Relaxed structures: Cd4S3Se

In Cd4S3Se, one Cd atom in 16 (next to 2 S and 2 Se) was replaced by In or Bi. All runs used one cell of 32 atoms, in which the atoms and the lattice relaxed.

Cd4S3Se (P-4m2), relaxed in r2SCAN (our DFT code):
{"group": "P-4m2", "cell": {"a": 4.204, "c": 11.864}, "sites": [["Cd", "2g", 0, 0.5, 0.3657], ["Cd", "2g", 0, 0.5, 0.8783], ["S", "1a", 0, 0, 0], ["S", "2f", 0.5, 0.5, 0.2435], ["Se", "1d", 0, 0, 0.5]]}

Cd4S3Se (P-4m2), relaxed in PBEsol (our DFT code):
{"group": "P-4m2", "cell": {"a": 4.166, "c": 11.76}, "sites": [["Cd", "2g", 0, 0.5, 0.3655], ["Cd", "2g", 0, 0.5, 0.8784], ["S", "1a", 0, 0, 0], ["S", "2f", 0.5, 0.5, 0.2435], ["Se", "1d", 0, 0, 0.5]]}

Cd4S3Se (P-4m2), relaxed in r2SCAN+rVV10+SOC (our DFT code):
{"group": "P-4m2", "cell": {"a": 4.183, "c": 11.8}, "sites": [["Cd", "2g", 0, 0.5, 0.3656], ["Cd", "2g", 0, 0.5, 0.8784], ["S", "1a", 0, 0, 0], ["S", "2f", 0.5, 0.5, 0.2435], ["Se", "1d", 0, 0, 0.5]]}

Cd4S3Se (P-4m2), relaxed in HSE06 (our DFT code):
{"group": "P-4m2", "cell": {"a": 4.208, "c": 11.895}, "sites": [["Cd", "2g", 0, 0.5, 0.3658], ["Cd", "2g", 0, 0.5, 0.8783], ["S", "1a", 0, 0, 0], ["S", "2f", 0.5, 0.5, 0.2436], ["Se", "1d", 0, 0, 0.5]]}

Cd4S3Se (P-4m2), relaxed in vdW-DF-C09 (SIESTA):
{"group": "P-4m2", "cell": {"a": 4.184, "c": 11.813}, "sites": [["Cd", "2g", 0, 0.5, 0.365], ["Cd", "2g", 0, 0.5, 0.8785], ["S", "1a", 0, 0, 0], ["S", "2f", 0.5, 0.5, 0.2431], ["Se", "1d", 0, 0, 0.5]]}

In substituting for Cd (next to 2 S and 2 Se) in Cd4S3Se (P-4m2), 1 in 16, relaxed in r2SCAN (our DFT code):
32
Lattice="0 8.433 0 -8.4434 0 0 4.2217 4.2165 11.9063" pbc="T T T"
S 0 4.218 0.001
S 0 8.432 0.001
Cd -6.33 4.236 1.427
Cd -2.114 4.236 1.427
Cd -6.33 8.414 1.427
Cd -2.114 8.414 1.427
S -6.331 2.108 2.899
S -2.113 2.108 2.899
S -6.326 6.325 2.899
S -2.118 6.325 2.899
In 0 2.108 4.347
Cd 0 6.325 4.312
Cd -4.222 2.108 4.379
Cd -4.222 6.325 4.353
Se -4.222 4.222 5.956
Se 0 4.221 5.954
Se -4.222 8.428 5.956
Se 0 8.428 5.954
Cd -2.133 4.217 7.576
Cd 2.133 4.217 7.576
Cd -2.133 8.432 7.576
Cd 2.133 8.432 7.576
S -2.11 6.325 9.014
S 2.11 6.325 9.014
S -2.111 10.541 9.009
S 2.111 10.541 9.009
Cd -4.222 6.325 10.46
Cd 0 6.325 10.457
Cd -4.222 10.541 10.458
Cd 0 10.541 10.455
S 0 4.216 11.901
S 0 8.433 11.901

In substituting for Cd (next to 2 S and 2 Se) in Cd4S3Se (P-4m2), 1 in 16, relaxed in PBEsol (our DFT code):
32
Lattice="0 8.3579 0 -8.3643 0 0 4.1821 4.179 11.8062" pbc="T T T"
Cd -6.272 4.198 1.414
Cd -2.092 4.198 1.414
Cd -6.272 8.339 1.414
Cd -2.092 8.339 1.414
S -6.267 2.089 2.871
S -2.097 2.089 2.871
S -6.264 6.268 2.872
S -2.1 6.268 2.872
Cd -4.182 2.089 4.343
In 0 2.089 4.317
Cd -4.182 6.268 4.315
Cd 0 6.268 4.267
Se -4.182 4.185 5.905
Se 0 4.195 5.909
Se 0 8.342 5.909
Se -4.182 8.352 5.905
Cd -2.113 4.178 7.515
Cd 2.113 4.178 7.515
Cd -2.113 8.359 7.515
Cd 2.113 8.359 7.515
S -2.089 6.268 8.938
S 2.089 6.268 8.938
S -2.09 10.447 8.936
S 2.09 10.447 8.936
Cd -4.182 6.268 10.369
Cd 0 6.268 10.37
Cd -4.182 10.447 10.37
Cd 0 10.447 10.372
S 0 4.181 11.803
S 4.182 4.179 11.804
S 0 8.356 11.803
S 4.182 8.358 11.804

In substituting for Cd (next to 2 S and 2 Se) in Cd4S3Se (P-4m2), 1 in 16, relaxed in r2SCAN+rVV10+SOC (our DFT code):
32
Lattice="0 8.3898 0 -8.4011 0 0 4.2005 4.1949 11.8426" pbc="T T T"
S 0 -0.001 0
S 0 4.195 0
Cd -6.299 4.214 1.419
Cd -2.102 4.214 1.419
Cd -6.299 8.371 1.419
Cd -2.102 8.371 1.419
S -6.299 2.097 2.883
S -2.102 2.097 2.883
S -6.293 6.292 2.883
S -2.108 6.292 2.883
In 0 2.097 4.325
Cd -4.201 6.292 4.329
Cd 0 6.292 4.287
Cd -4.201 2.097 4.354
Se -4.201 4.2 5.924
Se 0 4.202 5.924
Se -4.201 8.385 5.924
Se 0 8.383 5.924
Cd -2.122 4.195 7.536
Cd 2.122 4.195 7.536
Cd -2.122 8.39 7.536
Cd 2.122 8.39 7.536
S -2.099 6.292 8.965
S 2.099 6.292 8.965
S -2.1 10.487 8.962
S 2.1 10.487 8.962
Cd -4.201 6.292 10.402
Cd 0 6.292 10.401
Cd -4.201 10.487 10.402
Cd 0 10.487 10.401
S 0 4.195 11.838
S 0 8.389 11.838

In substituting for Cd (next to 2 S and 2 Se) in Cd4S3Se (P-4m2), 1 in 16, relaxed in HSE06 (our DFT code):
32
Lattice="0 8.4437 0 -8.4573 0 0 4.2286 4.2219 11.9255" pbc="T T T"
S 0 4.224 0.001
S 0 8.442 0.001
Cd -6.34 4.241 1.431
Cd -2.118 4.241 1.431
Cd -6.34 8.424 1.431
Cd -2.118 8.424 1.431
S -6.342 2.111 2.906
S -2.115 2.111 2.906
S -6.336 6.333 2.905
S -2.121 6.333 2.905
In 0 2.111 4.35
Cd 0 6.333 4.321
Cd -4.229 2.111 4.389
Cd -4.229 6.333 4.362
Se -4.229 4.228 5.967
Se 0 4.222 5.962
Se -4.229 8.438 5.967
Se 0 8.444 5.962
Cd -2.135 4.223 7.585
Cd 2.135 4.223 7.585
Cd -2.135 8.442 7.585
Cd 2.135 8.442 7.585
S -2.113 6.333 9.029
S 2.113 6.333 9.029
S -2.115 10.555 9.022
S 2.115 10.555 9.022
Cd -4.229 6.333 10.477
Cd 0 6.333 10.475
Cd -4.229 10.555 10.474
Cd 0 10.555 10.469
S 0 4.22 11.92
S 0 8.445 11.92

In substituting for Cd (next to 2 S and 2 Se) in Cd4S3Se (P-4m2), 1 in 16, relaxed in vdW-DF-C09 (SIESTA):
32
Lattice="0 8.3945 0 -8.4115 0 0 4.2058 4.1972 11.8589" pbc="T T T"
S 0 4.203 0.006
S 0 8.389 0.006
Cd -6.3 4.22 1.415
Cd -2.112 4.22 1.415
Cd -6.3 8.372 1.415
Cd -2.112 8.372 1.415
S -6.279 2.099 2.86
S -2.132 2.099 2.86
S -6.298 6.296 2.885
S -2.114 6.296 2.885
In 0 2.099 4.324
Cd -4.206 6.296 4.336
Cd 0 6.296 4.285
Cd -4.206 2.099 4.353
Se -4.206 4.201 5.935
Se 0 4.224 5.949
Se -4.206 8.39 5.935
Se 0 8.368 5.949
Cd -2.124 4.204 7.555
Cd 2.124 4.204 7.555
Cd -2.124 8.388 7.555
Cd 2.124 8.388 7.555
S -2.107 6.296 8.995
S 2.107 6.296 8.995
S -2.107 10.493 8.974
S 2.107 10.493 8.974
Cd -4.206 6.296 10.435
Cd 0 6.296 10.419
Cd -4.206 10.493 10.417
Cd 0 10.493 10.401
S 0 4.191 11.843
S 0 8.401 11.843

Bi substituting for Cd (next to 2 S and 2 Se) in Cd4S3Se (P-4m2), 1 in 16, relaxed in r2SCAN (our DFT code):
32
Lattice="0 8.3836 0 -8.4799 0 0 4.24 4.1918 12.0388" pbc="T T T"
S 0 4.203 0.058
S 0 8.372 0.058
Cd -6.313 4.28 1.409
Cd -2.167 4.28 1.409
Cd -6.313 8.295 1.409
Cd -2.167 8.295 1.409
S -6.107 2.096 2.747
S -2.373 2.096 2.747
S -6.367 6.288 2.984
S -2.113 6.288 2.984
Bi 0 2.096 4.067
Cd -4.24 6.288 4.409
Cd -4.24 2.096 4.51
Cd 0 6.288 4.466
Se -4.24 4.215 6.059
Se 0 4.196 6.124
Se -4.24 8.36 6.059
Se 0 8.379 6.124
Cd -2.143 4.214 7.692
Cd 2.143 4.214 7.692
Cd -2.143 8.362 7.692
Cd 2.143 8.362 7.692
S -2.164 10.48 9.119
S 2.164 10.48 9.119
S -2.145 6.288 9.176
S 2.145 6.288 9.176
Cd 0 10.48 10.459
Cd -4.24 6.288 10.641
Cd 0 6.288 10.576
Cd -4.24 10.48 10.608
S 0 8.431 11.972
S 0 12.528 11.972

Bi substituting for Cd (next to 2 S and 2 Se) in Cd4S3Se (P-4m2), 1 in 16, relaxed in PBEsol (our DFT code):
32
Lattice="0 8.3641 0 -8.4206 0 0 4.2103 4.182 11.8847" pbc="T T T"
S 0 4.188 0.029
S 0 8.358 0.029
Cd -6.286 4.244 1.387
Cd -2.135 4.244 1.387
Cd -6.286 8.302 1.387
Cd -2.135 8.302 1.387
S -6.129 2.091 2.765
S -2.292 2.091 2.765
S -6.307 6.273 2.906
S -2.113 6.273 2.906
Bi 0 2.091 4.231
Cd -4.21 6.273 4.337
Cd 0 6.273 4.3
Cd -4.21 2.091 4.433
Se -4.21 4.205 5.961
Se 0 4.269 6.042
Se -4.21 8.341 5.961
Se 0 8.277 6.042
Cd -2.156 4.195 7.6
Cd 2.156 4.195 7.6
Cd -2.156 8.351 7.6
Cd 2.156 8.351 7.6
S -2.122 6.273 9.035
S 2.122 6.273 9.035
S -2.128 10.455 9.002
S 2.128 10.455 9.002
Cd 0 6.273 10.431
Cd 0 10.455 10.378
Cd -4.21 6.273 10.481
Cd -4.21 10.455 10.461
S 0 8.387 11.838
S 0 12.523 11.838

Bi substituting for Cd (next to 2 S and 2 Se) in Cd4S3Se (P-4m2), 1 in 16, relaxed in r2SCAN+rVV10+SOC (our DFT code):
32
Lattice="0 8.3645 0 -8.4707 0 0 4.2354 4.1822 11.901" pbc="T T T"
S 0 4.202 0.068
S 0 8.344 0.068
Cd -6.295 4.257 1.392
Cd -2.175 4.257 1.392
Cd -6.295 8.289 1.392
Cd -2.175 8.289 1.392
S -6.064 2.091 2.703
S -2.407 2.091 2.703
S -6.363 6.273 2.942
S -2.108 6.273 2.942
Bi 0 2.091 4.049
Cd -4.235 6.273 4.344
Cd 0 6.273 4.406
Cd -4.235 2.091 4.461
Se -4.235 4.213 5.989
Se -4.235 8.334 5.989
Se 0 4.229 6.078
Se 0 8.317 6.078
Cd -2.146 4.22 7.603
Cd 2.146 4.22 7.603
Cd -2.146 8.327 7.603
Cd 2.146 8.327 7.603
S -2.17 10.456 8.996
S 2.17 10.456 8.996
S -2.15 6.273 9.096
S 2.15 6.273 9.096
Cd 0 10.456 10.301
Cd -4.235 6.273 10.55
Cd 0 6.273 10.467
Cd -4.235 10.456 10.485
S 0 8.427 11.816
S 0 12.484 11.816

Bi substituting for Cd (next to 2 S and 2 Se) in Cd4S3Se (P-4m2), 1 in 16, relaxed in HSE06 (our DFT code):
32
Lattice="0 8.4161 0 -8.494 0 0 4.247 4.208 12.0476" pbc="T T T"
S 0 4.22 0.047
S 0 8.404 0.047
Cd -6.33 4.286 1.411
Cd -2.164 4.286 1.411
Cd -6.33 8.338 1.411
Cd -2.164 8.338 1.411
S -6.151 2.104 2.775
S -2.343 2.104 2.775
S -6.369 6.312 2.972
S -2.125 6.312 2.972
Bi 0 2.104 4.14
Cd -4.247 6.312 4.417
Cd 0 6.312 4.432
Cd -4.247 2.104 4.504
Se -4.247 4.227 6.058
Se 0 4.236 6.118
Se -4.247 8.397 6.058
Se 0 8.388 6.118
Cd -2.149 4.228 7.697
Cd 2.149 4.228 7.697
Cd -2.149 8.396 7.697
Cd 2.149 8.396 7.697
S -2.156 10.52 9.123
S 2.156 10.52 9.123
S -2.148 6.312 9.174
S 2.148 6.312 9.174
Cd 0 10.52 10.493
Cd -4.247 6.312 10.643
Cd 0 6.312 10.577
Cd -4.247 10.52 10.605
S 0 8.453 11.991
S 0 12.587 11.991

Bi substituting for Cd (next to 2 S and 2 Se) in Cd4S3Se (P-4m2), 1 in 16, relaxed in vdW-DF-C09 (SIESTA):
32
Lattice="0 8.3355 0 -8.4411 0 0 4.2205 4.1677 11.997" pbc="T T T"
S 0 4.174 0.066
S 0 8.33 0.066
Cd -6.28 4.262 1.403
Cd -2.161 4.262 1.403
Cd -6.28 8.241 1.403
Cd -2.161 8.241 1.403
S -6.035 2.084 2.719
S -2.406 2.084 2.719
S -6.346 6.252 2.977
S -2.095 6.252 2.977
Bi 0 2.084 4.006
Cd -4.221 6.252 4.37
Cd -4.221 2.084 4.523
Cd 0 6.252 4.463
Se -4.221 4.209 6.049
Se -4.221 8.294 6.049
Se 0 4.151 6.094
Se 0 8.352 6.094
Cd -2.128 4.192 7.672
Cd 2.128 4.192 7.672
Cd -2.128 8.311 7.672
Cd 2.128 8.311 7.672
S -2.165 10.419 9.09
S 2.165 10.419 9.09
S -2.129 6.252 9.154
S 2.129 6.252 9.154
Cd 0 10.419 10.398
Cd -4.221 6.252 10.603
Cd 0 6.252 10.556
Cd -4.221 10.419 10.589
S 0 8.395 11.924
S 0 12.444 11.924
